Relaxed structures: TiCo2Ga

In TiCo2Ga, a fraction x of the Ti atoms was replaced by Nb. Every composition used one cell of 12 atoms with 3 of these sites, and the atoms and the lattice relaxed.

TiCo2Ga (I4/mmm), spin-polarized, relaxed in r2SCAN:
{"group": "I4/mmm", "cell": {"a": 4.098, "c": 5.784}, "sites": [["Co", "4d", 0, 0.5, 0.25], ["Ga", "2b", 0, 0, 0.5], ["Ti", "2a", 0, 0, 0]]}

TiCo2Ga (I4/mmm), spin-polarized, relaxed in PBEsol:
{"group": "I4/mmm", "cell": {"a": 4.069, "c": 5.75}, "sites": [["Co", "4d", 0, 0.5, 0.25], ["Ga", "2b", 0, 0, 0.5], ["Ti", "2a", 0, 0, 0]]}

Ti2NbCo6Ga3 (Immm), spin-polarized, relaxed in r2SCAN:
{"group": "Immm", "cell": {"a": 4.128, "b": 5.843, "c": 12.386}, "sites": [["Co", "4h", 0, 0.2477, 0.5], ["Co", "8l", 0, 0.2511, 0.1673], ["Ga", "2d", 0, 0.5, 0], ["Ga", "4j", 0, 0.5, 0.3321], ["Nb", "2a", 0, 0, 0], ["Ti", "4i", 0, 0, 0.3328]]}

Ti2NbCo6Ga3 (Immm), spin-polarized, relaxed in PBEsol:
{"group": "Immm", "cell": {"a": 4.101, "b": 5.8, "c": 12.303}, "sites": [["Co", "4h", 0, 0.247, 0.5], ["Co", "8l", 0, 0.2514, 0.1674], ["Ga", "2d", 0, 0.5, 0], ["Ga", "4j", 0, 0.5, 0.3324], ["Nb", "2a", 0, 0, 0], ["Ti", "4i", 0, 0, 0.3327]]}

TiNb2Co6Ga3 (Immm), spin-polarized, relaxed in PBEsol:
{"group": "Immm", "cell": {"a": 4.131, "b": 5.845, "c": 12.391}, "sites": [["Co", "4h", 0, 0.2471, 0.5], ["Co", "8l", 0, 0.2514, 0.1658], ["Ga", "2a", 0, 0, 0], ["Ga", "4i", 0, 0, 0.3342], ["Nb", "4j", 0, 0.5, 0.3339], ["Ti", "2d", 0, 0.5, 0]]}

NbCo2Ga (I4/mmm), spin-polarized, relaxed in r2SCAN:
{"group": "I4/mmm", "cell": {"a": 4.189, "c": 5.922}, "sites": [["Co", "4d", 0, 0.5, 0.25], ["Ga", "2b", 0, 0, 0.5], ["Nb", "2a", 0, 0, 0]]}

NbCo2Ga (started in I4/mmm), spin-polarized, relaxed in PBEsol:
{"group": "Immm", "cell": {"a": 4.16, "b": 4.161, "c": 5.882}, "sites": [["Co", "4j", 0, 0.5, 0.2499], ["Ga", "2c", 0, 0, 0.5], ["Nb", "2a", 0, 0, 0]]}

NbCo2Ga (I4/mmm), spin-polarized, relaxed in HSE06:
{"group": "I4/mmm", "cell": {"a": 4.217, "c": 5.955}, "sites": [["Co", "4d", 0, 0.5, 0.25], ["Ga", "2b", 0, 0, 0.5], ["Nb", "2a", 0, 0, 0]]}
